CuZr3N4 (I4/mmm)

This crystal was built from MgZr3N4 (I4/mmm) by replacing Mg by Cu.

r2SCAN: meta-GGA DFT, gave the structure
HSE06: hybrid DFT, relaxed for itself
PBEsol: plane-wave DFT, relaxed for itself
MACE-MPA-0: machine-learned potential, relaxed for itself

Computing times, on virtual CPUs of a shared AMD EPYC server
Method | k-points | One run
r2SCAN | 12×12×12 | 1.7 min on 1 CPU
PBEsol | 12×12×12 | 68 s on 1 CPU
r2SCAN+D3(BJ)+SOC | 12×12×12 | 1.9 min on 2 CPUs
HSE06 | 10×10×10 | 33 s on 12 CPUs
MACE-MPA-0 | n/a | under 1 s on 1 CPU
One run is the wall time to compute the 8-atom cell from scratch, at fixed geometry with those k-points, plus any analysis of its bands, orbitals and charges, which differs between methods.

A machine-learned potential finds that this structure, once disturbed, distorts and gains at least 7 meV per atom. HSE06 tends to make a metal's bands too wide and its moments too large, so a GGA is often nearer to measurement. The density of states is a broadened average over interpolated bands, and can be 20% or more from the value at the Fermi level itself.

Property | r2SCAN | HSE06 | PBEsol | MACE-MPA-0
Formation energy (eV/atom) | −1.415 | −1.319 | −1.355 | −1.232
Volume per atom (Å³) | 11.74 | 11.64 | 11.48 | 11.81
Bulk modulus (GPa) | n/a | n/a | 241 | 179
Density of states at E_F (states/eV per atom) | 0.27 | 0.20 | 0.28 | n/a
Shear modulus (GPa) | n/a | n/a | 123 | 82
Debye temperature from elasticity (K) | n/a | n/a | 611 | 504
Highest phonon at Γ (cm⁻¹) | n/a | n/a | 505 | 344

It has no band gap in r2SCAN. It has none in HSE06 either.

At 0 K, PBEsol finds it unstable, with imaginary vibration at the zone centre (down to 77i cm⁻¹).

The crystal is tetragonal (I4/mmm). Its primitive cell in fractional coordinates:
a, b, c = 5.635, 5.635, 5.635 Å; α, β, γ = 133.02°, 133.02°, 68.62°
N 0.5 0 0.5
N 0 0.5 0.5
N 0.2656 0.2656 0
N 0.7344 0.7344 0
Cu 0 0 0
Zr 0.5 0.5 0
Zr 0.75 0.25 0.5
Zr 0.25 0.75 0.5